Computed properties of TiTa4Ru5 (P4/mmm)

TiTa4Ru5 was modelled from TiNb4Ru5 (P4/mmm; itself made from NbRu by substitution) by replacing Nb by Ta.

The geometry is from r2SCAN (VASP, 450 eV cutoff) under symmetry constraints. Single-point runs followed with WC (GPAW). Values from PBEsol (VASP) and the machine-learned potential PET-OMAD-S follow a separate relaxation.

Computing times, on virtual CPUs of a shared Intel Xeon server
Method | k-points | One run
r2SCAN (VASP) | 10×10×2 | not given
r2SCAN (GPAW) | 10×10×2 | 3.1 min on 8 CPUs
PBEsol (VASP) | 10×10×2 | not given
WC (GPAW) | 10×10×2 | 3.1 min on 4 CPUs
PET-OMAD-S | n/a | under 1 s on 1 CPU
One run is the wall time to compute the 10-atom cell from scratch, at fixed geometry with those k-points, plus any analysis of its bands, orbitals and charges, which differs between methods.

A machine-learned potential finds that this structure, once disturbed, distorts and gains at least 8 meV per atom. The density of states is a broadened average over interpolated bands, and can be 20% or more from the value at the Fermi level itself.

The crystal is tetragonal, P4/mmm (No. 123), with a = 3.057 Å, c = 16.593 Å. Its sites are Ti 1b (0, 0, 1/2); Ta 2g (0, 0, 0.3068), 2g (0, 0, 0.1025); Ru 2h (1/2, 1/2, 0.2077), 1c (1/2, 1/2, 0), 2h (1/2, 1/2, 0.4069).

Property | Method and value
Formation energy (eV/atom) | r2SCAN gives −0.447, PBEsol gives −0.381, PET-OMAD-S gives −0.398
Volume per atom (Å³) | r2SCAN gives 15.51, PBEsol gives 15.20, PET-OMAD-S gives 15.19
Bulk modulus (GPa) | PET-OMAD-S gives 247
Density of states at E_F (states/eV per atom) | r2SCAN gives 0.82, PBEsol gives 0.88, WC gives 0.90

It has no band gap in r2SCAN, and the states at the Fermi level are mainly Ru d and Ta d. Local-orbital vdW-DF2 in the program SIESTA disagrees on the volume per atom, giving 16.67 Å³.

At 0 K, PET-OMAD-S finds it unstable, with imaginary vibration in a supercell of 40 atoms (down to 43i cm⁻¹).